Pt5Ni4Au (P4/mmm)

Pt5Ni4Au was derived from Pt5Ni4Cu (P4/mmm) by replacing Cu by Au.

How was it computed?
We optimised the atoms and lattice with plane-wave PBEsol in VASP, keeping the symmetry. We then ran r2SCAN+rVV10 (VASP) on the result. For comparison we relaxed it with the machine-learned potential PET-OMat-S.

Computing times, on virtual CPUs of a shared Intel Xeon server
Method | k-points | One run
PBEsol (VASP) | 11×11×2 | not given
r2SCAN+rVV10 (VASP) | 11×11×2 | not given
PET-OMat-S | n/a | under 1 s on 1 CPU
PBEsol+DMFT (w2dynamics) | 14×14×2 | 20 min on 8 CPUs
One run is the wall time to compute the 10-atom cell from scratch, at fixed geometry with those k-points, plus any analysis of its bands, orbitals and charges, which differs between methods. DMFT's k-points and times are for primitive cells, which can have fewer atoms, and one run covers its bands and all the iterations of its loop.

The anisotropy is the energy with the spins across an axis, as a mean over such directions, less that with them along it. Here that axis is the crystal's main axis of symmetry. It is the spin-orbit part alone, with no dipolar or shape energy, for a perfectly ordered crystal at 0 K, from the magnetic force theorem on a finer k-mesh than the one listed (in the first method, 24×24×4). In tests on 17 metals, PBEsol gave the measured sign for 16, but came within a factor of two for only 10. The spins were started parallel, and another order may lie lower.

Where are the atoms?
The crystal is tetragonal, P4/mmm (No. 123), with a = 2.708 Å, c = 18.347 Å. Its sites are Ni 2g (0, 0, 0.0960), 2g (0, 0, 0.2880); Au 1b (0, 0, 1/2); Pt 1c (1/2, 1/2, 0), 2h (1/2, 1/2, 0.1922), 2h (1/2, 1/2, 0.3824).

What does the calculation predict?
Formation energy (eV/atom): PBEsol gives −0.054, PET-OMat-S gives −0.065
Spin moment per atom (μB): PBEsol gives 0.40, r2SCAN+rVV10 gives 0.53
Volume per atom (Å³): PBEsol gives 13.45, PET-OMat-S gives 14.00
Magnetocrystalline anisotropy (positive for an easy axis), in meV/atom: PBEsol gives 0.361

It has no band gap in PBEsol, and the states at the Fermi level are mainly Ni d and Pt d. LDA in the program GPAW disagrees on the spin moment per atom, giving 0.17 μB. Dynamical mean-field theory (PBEsol+DMFT in w2dynamics; U = 8.5 eV and J = 0.93 eV on Ni d) describes the paramagnet at 600 K. Such results depend on U and J. The paramagnet is a Fermi liquid. It has a mass enhancement of 1.6 and no large unscreened d moment.

What is known of its stability?
At 0 K, PET-OMat-S finds no imaginary vibration at the zone centre.